Relaxed structures: Sr2HfZrO6

In Sr2HfZrO6, every Sr atom was replaced by Mg, Ca or Pb. Each began in the structure of Sr2HfZrO6, and the atoms and the lattice relaxed within its symmetry.

Mg2HfZrO6 (P4/mmm), unstable to distortion according to a learned potential, relaxed in r2SCAN (our DFT code):
{"group": "P4/mmm", "cell": {"a": 4.068, "c": 8.138}, "sites": [["Hf", "1b", 0, 0, 0.5], ["Mg", "2h", 0.5, 0.5, 0.2525], ["O", "2e", 0, 0.5, 0.5], ["O", "2f", 0, 0.5, 0], ["O", "2g", 0, 0, 0.2513], ["Zr", "1a", 0, 0, 0]]}

Mg2HfZrO6 (P4/mmm), unstable to distortion according to a learned potential, relaxed in LDA (VASP):
{"group": "P4/mmm", "cell": {"a": 4.028, "c": 8.06}, "sites": [["Hf", "1b", 0, 0, 0.5], ["Mg", "2h", 0.5, 0.5, 0.2534], ["O", "2e", 0, 0.5, 0.5], ["O", "2f", 0, 0.5, 0], ["O", "2g", 0, 0, 0.2518], ["Zr", "1a", 0, 0, 0]]}

Ca2HfZrO6 (P4/mmm), held on the lattice of Sr2HfZrO6, relaxed in r2SCAN (our DFT code):
{"group": "P4/mmm", "cell": {"a": 4.133, "c": 8.267}, "sites": [["Ca", "2h", 0.5, 0.5, 0.2517], ["Hf", "1b", 0, 0, 0.5], ["O", "2e", 0, 0.5, 0.5], ["O", "2f", 0, 0.5, 0], ["O", "2g", 0, 0, 0.2513], ["Zr", "1a", 0, 0, 0]]}

Ca2HfZrO6 (P4/mmm), held on the lattice of Sr2HfZrO6, relaxed in LDA (VASP):
{"group": "P4/mmm", "cell": {"a": 4.083, "c": 8.169}, "sites": [["Ca", "2h", 0.5, 0.5, 0.2524], ["Hf", "1b", 0, 0, 0.5], ["O", "2e", 0, 0.5, 0.5], ["O", "2f", 0, 0.5, 0], ["O", "2g", 0, 0, 0.2518], ["Zr", "1a", 0, 0, 0]]}
